Relaxed structures: NaMnP

One point defect at a time was put into NaMnP: Mn-on-Na antisite; Li interstitial; O interstitial. The perfect cell has 24 atoms. Its lattice was held, and the atoms relaxed.

A neutral Mn-on-Na antisite in NaMnP (P4/nmm), 24-atom cell, spin-polarized, relaxed in PBEsol:
{"group": "I4mm", "cell": {"a": 7.414, "c": 14.05}, "sites": [["Mn", "2a", 0, 0, 0.6236], ["Mn", "8d", 0, 0.245, 0.7544], ["Mn", "8d", 0, 0.256, 0.2402], ["Na", "2a", 0, 0, 0.0694], ["Na", "4b", 0, 0.5, 0.0685], ["Na", "8c", 0.2331, 0.2331, 0.4294], ["P", "2a", 0, 0, 0.3252], ["P", "2a", 0, 0, 0.8543], ["P", "4b", 0, 0.5, 0.3417], ["P", "8c", 0.237, 0.237, 0.6528]]}

A neutral Li interstitial in NaMnP (P4/nmm), 24-atom cell, spin-polarized, relaxed in PBEsol:
25
Lattice="-7.4144 0 0 0 0 -7.4144 -3.7072 -7.025 3.7072" pbc="T T T"
Na -7.486 -2.402 -5.795
Na -3.767 -2.552 -5.509
Mn -5.649 -0.061 -5.515
Mn -1.985 -0.006 -5.536
Mn -7.532 -6.975 -3.681
Li -9.705 -5.248 -3.681
Na -5.429 -4.618 -3.681
Na -7.961 -3.649 -3.682
P -5.685 -1.409 -3.682
P -1.994 -1.292 -3.682
Mn -0.101 -0.088 -3.681
Mn -3.852 -0.015 -3.682
Na -3.767 -2.552 -1.854
P -3.792 -5.804 -1.816
P -7.544 -5.703 -1.822
Mn -5.649 -0.061 -1.848
Mn -1.985 -0.006 -1.827
Na -7.486 -2.402 -1.568
Na -9.414 -4.574 0.026
Na -5.628 -4.587 0.026
P -5.601 -1.317 0.026
P -2.029 -1.295 0.026
Mn -0.125 -0.077 0.026
P -3.792 -5.804 1.867
P -7.544 -5.703 1.874

A neutral O interstitial in NaMnP (P4/nmm), 24-atom cell, spin-polarized, relaxed in PBEsol:
{"group": "I-4m2", "cell": {"a": 7.414, "c": 14.05}, "sites": [["Mn", "2a", 0, 0, 0], ["Mn", "2b", 0, 0, 0.5], ["Mn", "4f", 0, 0.5, 0.5046], ["Mn", "8g", 0.2484, 0.2484, 0], ["Na", "8i", 0, 0.247, 0.678], ["Na", "8i", 0, 0.2498, 0.1783], ["O", "2c", 0, 0.5, 0.25], ["P", "8i", 0, 0.248, 0.9048], ["P", "8i", 0, 0.2539, 0.4116]]}
